Relaxed structures: Cs2AgBiCl6

In Cs2AgBiCl6, every Cs atom was replaced by K or Rb. Each began in the structure of Cs2AgBiCl6, and the atoms and the lattice relaxed within its symmetry.

Cs2AgBiCl6 (Fm-3m), relaxed in r2SCAN (VASP):
{"group": "Fm-3m", "cell": {"a": 10.804}, "sites": [["Ag", "4b", 0, 0, 0.5], ["Bi", "4a", 0, 0, 0], ["Cl", "24e", 0, 0, 0.2506], ["Cs", "8c", 0.25, 0.25, 0.25]]}

Cs2AgBiCl6 (Fm-3m), relaxed in SCAN (VASP):
{"group": "Fm-3m", "cell": {"a": 10.762}, "sites": [["Ag", "4b", 0, 0, 0.5], ["Bi", "4a", 0, 0, 0], ["Cl", "24e", 0, 0, 0.2512], ["Cs", "8c", 0.25, 0.25, 0.25]]}

K2AgBiCl6 (Fm-3m), unstable to distortion according to a learned potential, relaxed in r2SCAN (VASP):
{"group": "Fm-3m", "cell": {"a": 10.696}, "sites": [["Ag", "4b", 0, 0, 0.5], ["Bi", "4a", 0, 0, 0], ["Cl", "24e", 0, 0, 0.2516], ["K", "8c", 0.25, 0.25, 0.25]]}

K2AgBiCl6 (Fm-3m), unstable to distortion according to a learned potential, relaxed in PBEsol (VASP):
{"group": "Fm-3m", "cell": {"a": 10.593}, "sites": [["Ag", "4b", 0, 0, 0.5], ["Bi", "4a", 0, 0, 0], ["Cl", "24e", 0, 0, 0.2532], ["K", "8c", 0.25, 0.25, 0.25]]}

Rb2AgBiCl6 (Fm-3m), unstable to distortion according to a learned potential, relaxed in r2SCAN (VASP):
{"group": "Fm-3m", "cell": {"a": 10.731}, "sites": [["Ag", "4b", 0, 0, 0.5], ["Bi", "4a", 0, 0, 0], ["Cl", "24e", 0, 0, 0.2513], ["Rb", "8c", 0.25, 0.25, 0.25]]}

Rb2AgBiCl6 (Fm-3m), unstable to distortion according to a learned potential, relaxed in PBEsol (VASP):
{"group": "Fm-3m", "cell": {"a": 10.62}, "sites": [["Ag", "4b", 0, 0, 0.5], ["Bi", "4a", 0, 0, 0], ["Cl", "24e", 0, 0, 0.253], ["Rb", "8c", 0.25, 0.25, 0.25]]}

Rb2AgBiCl6 (Fm-3m), unstable to distortion according to a learned potential, relaxed in SCAN (VASP):
{"group": "Fm-3m", "cell": {"a": 10.693}, "sites": [["Ag", "4b", 0, 0, 0.5], ["Bi", "4a", 0, 0, 0], ["Cl", "24e", 0, 0, 0.2518], ["Rb", "8c", 0.25, 0.25, 0.25]]}

Rb2AgBiCl6 (Fm-3m), held on the lattice of Cs2AgBiCl6, relaxed in r2SCAN (VASP):
{"group": "Fm-3m", "cell": {"a": 10.805}, "sites": [["Ag", "4b", 0, 0, 0.5], ["Bi", "4a", 0, 0, 0], ["Cl", "24e", 0, 0, 0.2506], ["Rb", "8c", 0.25, 0.25, 0.25]]}

Rb2AgBiCl6 (Fm-3m), held on the lattice of Cs2AgBiCl6, relaxed in PBEsol (VASP):
{"group": "Fm-3m", "cell": {"a": 10.674}, "sites": [["Ag", "4b", 0, 0, 0.5], ["Bi", "4a", 0, 0, 0], ["Cl", "24e", 0, 0, 0.2526], ["Rb", "8c", 0.25, 0.25, 0.25]]}
